Crystal record: Y2CoNi4Sn3 (P-4m2)

This crystal was built from Y2CoNi4Ge3 (P-4m2) by replacing Ge by Sn.

We optimised the atoms and lattice with plane-wave PBEsol in VASP, keeping the symmetry. We then ran rMGGAC (VASP) on the result. For comparison we relaxed it with the machine-learned potential PET-OMat-S and r2SCAN (VASP).

Computing times, on virtual CPUs of a shared AMD EPYC server
Method | k-points | One run
PBEsol (VASP) | 8×8×3 | not given
r2SCAN (VASP) | 8×8×3 | not given
rMGGAC (VASP) | 8×8×3 | not given
mBEEF (VASP) | 8×8×3 | not given
PET-OMat-S | n/a | under 1 s on 1 CPU
PBEsol+DMFT (w2dynamics) | 8×8×4 | 14 min on 16 CPUs
One run is the wall time to compute the 10-atom cell from scratch, at fixed geometry with those k-points, plus any analysis of its bands, orbitals and charges, which differs between methods. DMFT's k-points and times are for primitive cells, which can have fewer atoms, and one run covers its bands and all the iterations of its loop.

rMGGAC is the meta-GGA MGGAC with a revised correlation, which also depends on the kinetic energy density. The density of states is a broadened average over interpolated bands, and can be 20% or more from the value at the Fermi level itself. The spins were started parallel, and another order may lie lower.

Property | PBEsol | PET-OMat-S | r2SCAN | rMGGAC
Formation energy (eV/atom) | −0.415 | −0.377 | −0.421 | n/a
Spin moment per atom (μB) | 0.21 | n/a | 0.24 | 0.21
Volume per atom (Å³) | 17.54 | 18.14 | 18.08 | n/a
Bulk modulus (GPa) | n/a | 100 | n/a | n/a
Density of states at E_F (states/eV per atom) | 0.93 | n/a | 0.68 | 0.70

It has no band gap in PBEsol, and the states at the Fermi level are mainly Ni d and Co d. With 10×10×4 k-points in place of 8×8×3, PBEsol gives a spin moment per atom of 0.18 μB. Dynamical mean-field theory (PBEsol+DMFT in w2dynamics; U = 7.3 eV and J = 0.88 eV on Co d; U = 8.5 eV and J = 0.93 eV on Ni d) describes the paramagnet at 600 K. Such results depend on U and J. The paramagnet is a metal whose quasiparticles are damped, so its mass enhancement is rough. It has a mass enhancement of 3.3 and unscreened d moments of up to 1.4 μB.

At 0 K, PET-OMat-S finds no imaginary vibration in a supercell of 40 atoms.

The crystal is tetragonal (P-4m2). Its primitive cell in extended XYZ format, in Å:
10
Lattice="4.1135 0 0 0 4.1135 0 0 0 10.3663" pbc="T T T"
Co 0 0 0
Ni 2.057 2.057 5.183
Ni 0 0 5.183
Ni 0 2.057 9.043
Ni 2.057 0 1.323
Sn 2.057 2.057 0
Sn 0 2.057 6.585
Sn 2.057 0 3.781
Y 0 2.057 2.482
Y 2.057 0 7.884